Relaxed structures: Ga6AsP2Sb3

Films of Ga6AsP2Sb3 with (10-10) faces were cut to different thicknesses. Each has the bulk's composition, and bare surfaces. Indices refer to the conventional cell of the ordered crystal (P31m). On the hexagonal axes of the simpler crystal in which P and As aren't told apart, (10-10) is of the type {11-20}. The in-plane lattice was held at the bulk's, and all atoms relaxed.

The (10-10) surface of Ga6AsP2Sb3 (P31m), 6.2 Å film, relaxed in PBE:
12
Lattice="7.2065 0 0 0 6.8747 0 0 0 17.2841" pbc="T T F"
Sb 5.812 0.894 6.174
P 1.275 4.35 6.537
Ga 0.848 6.615 6.922
Ga 6.408 3.345 7.007
Ga 5.022 0.058 8.642
Sb 2.465 0.981 8.642
Ga 2.269 3.718 8.642
As 4.798 4.407 8.642
Ga 6.408 3.345 10.277
Ga 0.848 6.615 10.362
P 1.275 4.35 10.747
Sb 5.812 0.894 11.11

The (10-10) surface of Ga6AsP2Sb3 (P31m), 12.5 Å film, relaxed in PBE:
24
Lattice="7.2065 0 0 0 6.8747 0 0 0 23.5251" pbc="T T F"
Sb 5.846 0.878 6.025
P 1.207 4.311 6.732
Ga 0.768 6.583 7
Ga 6.367 3.233 7.149
Ga 4.917 6.852 8.385
Sb 2.445 0.927 8.617
Ga 2.316 3.635 8.739
As 4.787 4.361 8.721
Sb 6.039 0.919 10.62
Ga 6.069 3.621 10.802
P 1.217 4.359 10.783
Ga 1.261 6.767 10.768
Ga 2.465 3.621 12.723
P 4.82 4.359 12.742
Ga 4.864 6.767 12.757
Sb 2.435 0.919 12.905
Ga 5.92 3.635 14.786
As 1.184 4.361 14.804
Sb 6.048 0.927 14.908
Ga 1.313 6.852 15.14
Ga 2.764 3.233 16.376
Ga 4.371 6.583 16.525
P 4.81 4.311 16.793
Sb 2.243 0.878 17.5

The (10-10) surface of Ga6AsP2Sb3 (P31m), 18.7 Å film, relaxed in PBE:
36
Lattice="7.2065 0 0 0 6.8747 0 0 0 29.7661" pbc="T T F"
Sb 5.809 0.865 6.034
P 1.188 4.283 6.77
Ga 0.741 6.56 6.962
Ga 6.348 3.203 7.198
Ga 4.9 6.828 8.398
Sb 2.431 0.914 8.542
Ga 2.302 3.616 8.781
As 4.779 4.34 8.791
Sb 6.025 0.901 10.625
Ga 1.243 6.746 10.674
P 1.216 4.345 10.834
Ga 6.068 3.601 10.878
Sb 2.442 0.918 12.762
Ga 2.467 3.607 12.791
P 4.827 4.344 12.847
Ga 4.847 6.747 12.755
Sb 6.008 0.91 14.883
Ga 5.971 3.603 14.883
As 1.228 4.348 14.883
Ga 1.24 6.838 14.883
P 4.827 4.344 16.919
Sb 2.442 0.918 17.004
Ga 2.467 3.607 16.975
Ga 4.847 6.747 17.011
Ga 6.068 3.601 18.888
P 1.216 4.345 18.932
Sb 6.025 0.901 19.141
Ga 1.243 6.746 19.092
Ga 2.302 3.616 20.985
As 4.779 4.34 20.975
Sb 2.431 0.914 21.224
Ga 4.9 6.828 21.368
Ga 6.348 3.203 22.568
Ga 0.741 6.56 22.804
P 1.188 4.283 22.996
Sb 5.809 0.865 23.732
